Relaxed structures: Y2RhPd

In Y2RhPd, one Pd atom in 8 was replaced by Li, Ni or Pt. All runs used one cell of 32 atoms, in which the atoms and the lattice relaxed.

Y2RhPd (P4/mmm), relaxed in r2SCAN:
{"group": "P4/mmm", "cell": {"a": 3.444, "c": 6.972}, "sites": [["Pd", "1d", 0.5, 0.5, 0.5], ["Rh", "1c", 0.5, 0.5, 0], ["Y", "2g", 0, 0, 0.2428]]}

Y2RhPd (P4/mmm), relaxed in PBEsol:
{"group": "P4/mmm", "cell": {"a": 3.411, "c": 6.9}, "sites": [["Pd", "1d", 0.5, 0.5, 0.5], ["Rh", "1c", 0.5, 0.5, 0], ["Y", "2g", 0, 0, 0.243]]}

Y2RhPd (P4/mmm), relaxed in r2SCAN+rVV10:
{"group": "P4/mmm", "cell": {"a": 3.429, "c": 6.945}, "sites": [["Pd", "1d", 0.5, 0.5, 0.5], ["Rh", "1c", 0.5, 0.5, 0], ["Y", "2g", 0, 0, 0.2431]]}

Y2RhPd (P4/mmm), relaxed in HSE06:
{"group": "P4/mmm", "cell": {"a": 3.438, "c": 7.0}, "sites": [["Pd", "1d", 0.5, 0.5, 0.5], ["Rh", "1c", 0.5, 0.5, 0], ["Y", "2g", 0, 0, 0.2425]]}

Y2RhPd (P4/mmm), relaxed in HISS:
{"group": "P4/mmm", "cell": {"a": 3.43, "c": 7.036}, "sites": [["Pd", "1d", 0.5, 0.5, 0.5], ["Rh", "1c", 0.5, 0.5, 0], ["Y", "2g", 0, 0, 0.2425]]}

Li substituting for Pd in Y2RhPd (P4/mmm), 1 in 8, relaxed in r2SCAN:
{"group": "I4/mmm", "cell": {"a": 9.755, "c": 13.998}, "sites": [["Li", "2a", 0, 0, 0], ["Pd", "2b", 0, 0, 0.5], ["Pd", "4c", 0, 0.5, 0], ["Pd", "8h", 0.2461, 0.2461, 0], ["Rh", "4d", 0, 0.5, 0.25], ["Rh", "4e", 0, 0, 0.2484], ["Rh", "8f", 0.25, 0.25, 0.25], ["Y", "16n", 0, 0.2493, 0.3724], ["Y", "16n", 0, 0.2537, 0.1314]]}

Li substituting for Pd in Y2RhPd (P4/mmm), 1 in 8, relaxed in PBEsol:
{"group": "I4/mmm", "cell": {"a": 9.659, "c": 13.848}, "sites": [["Li", "2a", 0, 0, 0], ["Pd", "2b", 0, 0, 0.5], ["Pd", "4c", 0, 0.5, 0], ["Pd", "8h", 0.2465, 0.2465, 0], ["Rh", "4d", 0, 0.5, 0.25], ["Rh", "4e", 0, 0, 0.2484], ["Rh", "8f", 0.25, 0.25, 0.25], ["Y", "16n", 0, 0.2493, 0.3724], ["Y", "16n", 0, 0.2537, 0.1312]]}

Li substituting for Pd in Y2RhPd (P4/mmm), 1 in 8, relaxed in r2SCAN+rVV10:
{"group": "I4/mmm", "cell": {"a": 9.713, "c": 13.941}, "sites": [["Li", "2a", 0, 0, 0], ["Pd", "2b", 0, 0, 0.5], ["Pd", "4c", 0, 0.5, 0], ["Pd", "8h", 0.2465, 0.2465, 0], ["Rh", "4d", 0, 0.5, 0.25], ["Rh", "4e", 0, 0, 0.2485], ["Rh", "8f", 0.25, 0.25, 0.25], ["Y", "16n", 0, 0.2494, 0.3725], ["Y", "16n", 0, 0.2536, 0.1311]]}

Li substituting for Pd in Y2RhPd (P4/mmm), 1 in 8, relaxed in HSE06:
{"group": "I4/mmm", "cell": {"a": 9.732, "c": 14.058}, "sites": [["Li", "2a", 0, 0, 0], ["Pd", "2b", 0, 0, 0.5], ["Pd", "4c", 0, 0.5, 0], ["Pd", "8h", 0.2465, 0.2465, 0], ["Rh", "4d", 0, 0.5, 0.25], ["Rh", "4e", 0, 0, 0.2492], ["Rh", "8f", 0.25, 0.25, 0.25], ["Y", "16n", 0, 0.2495, 0.3723], ["Y", "16n", 0, 0.2533, 0.1317]]}

Ni substituting for Pd in Y2RhPd (P4/mmm), 1 in 8, relaxed in r2SCAN:
{"group": "I4/mmm", "cell": {"a": 9.724, "c": 13.91}, "sites": [["Ni", "2a", 0, 0, 0], ["Pd", "2b", 0, 0, 0.5], ["Pd", "4c", 0, 0.5, 0], ["Pd", "8h", 0.25, 0.25, 0], ["Rh", "4d", 0, 0.5, 0.25], ["Rh", "4e", 0, 0, 0.2498], ["Rh", "8f", 0.25, 0.25, 0.25], ["Y", "16n", 0, 0.2474, 0.1269], ["Y", "16n", 0, 0.2508, 0.3709]]}

Ni substituting for Pd in Y2RhPd (P4/mmm), 1 in 8, relaxed in PBEsol:
{"group": "I4/mmm", "cell": {"a": 9.631, "c": 13.765}, "sites": [["Ni", "2a", 0, 0, 0], ["Pd", "2b", 0, 0, 0.5], ["Pd", "4c", 0, 0.5, 0], ["Pd", "8h", 0.2496, 0.2496, 0.5], ["Rh", "4d", 0, 0.5, 0.25], ["Rh", "4e", 0, 0, 0.2501], ["Rh", "8f", 0.25, 0.25, 0.25], ["Y", "16n", 0, 0.2474, 0.1269], ["Y", "16n", 0, 0.2508, 0.3709]]}

Ni substituting for Pd in Y2RhPd (P4/mmm), 1 in 8, relaxed in r2SCAN+rVV10:
{"group": "I4/mmm", "cell": {"a": 9.681, "c": 13.857}, "sites": [["Ni", "2a", 0, 0, 0], ["Pd", "2b", 0, 0, 0.5], ["Pd", "4c", 0, 0.5, 0], ["Pd", "8h", 0.2499, 0.2499, 0.5], ["Rh", "4d", 0, 0.5, 0.25], ["Rh", "4e", 0, 0, 0.25], ["Rh", "8f", 0.25, 0.25, 0.25], ["Y", "16n", 0, 0.2473, 0.1268], ["Y", "16n", 0, 0.2508, 0.371]]}

Ni substituting for Pd in Y2RhPd (P4/mmm), 1 in 8, relaxed in HSE06:
{"group": "I4/mmm", "cell": {"a": 9.705, "c": 13.965}, "sites": [["Ni", "2a", 0, 0, 0], ["Pd", "2b", 0, 0, 0.5], ["Pd", "4c", 0, 0.5, 0], ["Pd", "8h", 0.2499, 0.2499, 0.5], ["Rh", "4d", 0, 0.5, 0.25], ["Rh", "4e", 0, 0, 0.2499], ["Rh", "8f", 0.25, 0.25, 0.25], ["Y", "16n", 0, 0.2474, 0.1271], ["Y", "16n", 0, 0.2508, 0.3707]]}

Pt substituting for Pd in Y2RhPd (P4/mmm), 1 in 8, relaxed in r2SCAN:
{"group": "I4/mmm", "cell": {"a": 9.739, "c": 13.937}, "sites": [["Pd", "2b", 0, 0, 0.5], ["Pd", "4c", 0, 0.5, 0], ["Pd", "8h", 0.2486, 0.2486, 0.5], ["Pt", "2a", 0, 0, 0], ["Rh", "4d", 0, 0.5, 0.25], ["Rh", "4e", 0, 0, 0.2508], ["Rh", "8f", 0.25, 0.25, 0.25], ["Y", "16n", 0, 0.2489, 0.1278], ["Y", "16n", 0, 0.2502, 0.3711]]}

Pt substituting for Pd in Y2RhPd (P4/mmm), 1 in 8, relaxed in PBEsol:
{"group": "I4/mmm", "cell": {"a": 9.647, "c": 13.792}, "sites": [["Pd", "2b", 0, 0, 0.5], ["Pd", "4c", 0, 0.5, 0], ["Pd", "8h", 0.2488, 0.2488, 0.5], ["Pt", "2a", 0, 0, 0], ["Rh", "4d", 0, 0.5, 0.25], ["Rh", "4e", 0, 0, 0.2507], ["Rh", "8f", 0.25, 0.25, 0.25], ["Y", "16n", 0, 0.2491, 0.1278], ["Y", "16n", 0, 0.2502, 0.3713]]}

Pt substituting for Pd in Y2RhPd (P4/mmm), 1 in 8, relaxed in r2SCAN+rVV10:
{"group": "I4/mmm", "cell": {"a": 9.696, "c": 13.883}, "sites": [["Pd", "2b", 0, 0, 0.5], ["Pd", "4c", 0, 0.5, 0], ["Pd", "8h", 0.2487, 0.2487, 0.5], ["Pt", "2a", 0, 0, 0], ["Rh", "4d", 0, 0.5, 0.25], ["Rh", "4e", 0, 0, 0.2507], ["Rh", "8f", 0.25, 0.25, 0.25], ["Y", "16n", 0, 0.249, 0.1277], ["Y", "16n", 0, 0.2502, 0.3713]]}

Pt substituting for Pd in Y2RhPd (P4/mmm), 1 in 8, relaxed in HSE06:
{"group": "I4/mmm", "cell": {"a": 9.719, "c": 13.99}, "sites": [["Pd", "2b", 0, 0, 0.5], ["Pd", "4c", 0, 0.5, 0], ["Pd", "8h", 0.2489, 0.2489, 0.5], ["Pt", "2a", 0, 0, 0], ["Rh", "4d", 0, 0.5, 0.25], ["Rh", "4e", 0, 0, 0.2506], ["Rh", "8f", 0.25, 0.25, 0.25], ["Y", "16n", 0, 0.2488, 0.1278], ["Y", "16n", 0, 0.2502, 0.3709]]}

Pt substituting for Pd in Y2RhPd (P4/mmm), 1 in 8, relaxed in HISS:
{"group": "I4/mmm", "cell": {"a": 9.699, "c": 14.048}, "sites": [["Pd", "2b", 0, 0, 0.5], ["Pd", "4c", 0, 0.5, 0], ["Pd", "8h", 0.249, 0.249, 0.5], ["Pt", "2a", 0, 0, 0], ["Rh", "4d", 0, 0.5, 0.25], ["Rh", "4e", 0, 0, 0.2504], ["Rh", "8f", 0.25, 0.25, 0.25], ["Y", "16n", 0, 0.2487, 0.1276], ["Y", "16n", 0, 0.2502, 0.3708]]}
